Monoclinic BaSnTi2O6 from first principles

BaSnTi2O6 was derived from BaSrTi2O6 (Cm; itself made from BaTiO3 by substitution) by replacing Sr by Sn.

How was it computed?
We optimised the atoms and lattice with plane-wave r2SCAN in VASP, keeping the symmetry. We then ran G0W0@PBEsol (VASP) on the result. For comparison we relaxed it with PBEsol (GPAW).

Computing times, on virtual CPUs of a shared Intel Xeon server
Method | k-points | One run
r2SCAN (VASP) | 7×7×3 | not given
r2SCAN (GPAW) | 7×7×3 | 5.2 min on 8 CPUs
PBEsol (GPAW) | 7×7×3 | 4.3 min on 2 CPUs
HSEsol (VASP) | 4×4×2 | not given
G0W0@PBEsol (VASP) | 3×3×2 | not given
One run is the wall time to compute the 10-atom cell from scratch, at fixed geometry with those k-points, plus any analysis of its bands, orbitals and charges, which differs between methods.

To within 0.02 Å, the relaxed crystal has the higher symmetry Amm2. A machine-learned potential finds that this structure, once disturbed, distorts and gains at least 26 meV per atom. In a test of crystals so near a higher symmetry, about one in twenty had stopped over 1 meV per atom short of its minimum. The G0W0@PBEsol k-mesh misses a band edge, which was reached by a step of 0.08 eV along the r2SCAN bands.

What does the calculation predict?
Property | r2SCAN | G0W0@PBEsol | PBEsol
Band gap (eV) | 1.98 | 3.32 | 1.62
Formation energy (eV/atom) | −2.960 | n/a | −2.750
Volume per atom (Å³) | 12.90 | n/a | 12.65
Harmonic-mean electron mass (m_e) | 0.961 | n/a | 0.838
Highest TO phonon at Γ (cm⁻¹) | n/a | n/a | 682

In r2SCAN the gap is indirect; the valence edge is mainly O p and Sn s; the conduction edge is mainly Ti d.

What is known of its stability?
At 0 K, PBEsol finds it unstable, with imaginary vibration at the zone centre (down to 39i cm⁻¹).

Where are the atoms?
The crystal is monoclinic, Cm (No. 8), with a = 5.817 Å, b = 5.670 Å, c = 7.819 Å, β = 90.0°. Its sites are O 4b (0.220, 0.249, 0.251), 2a (0.454, 0, 0.497), 4b (0.220, 0.249, 0.744), 2a (0.483, 0, 0.997); Ti 2a (0.521, 0, 0.249), 2a (0.521, 0, 0.745); Sn 2a (0.083, 0, 0.497); Ba 2a (0.999, 0, 0.997). Ti has 6 O at 1.84 to 2.25 Å.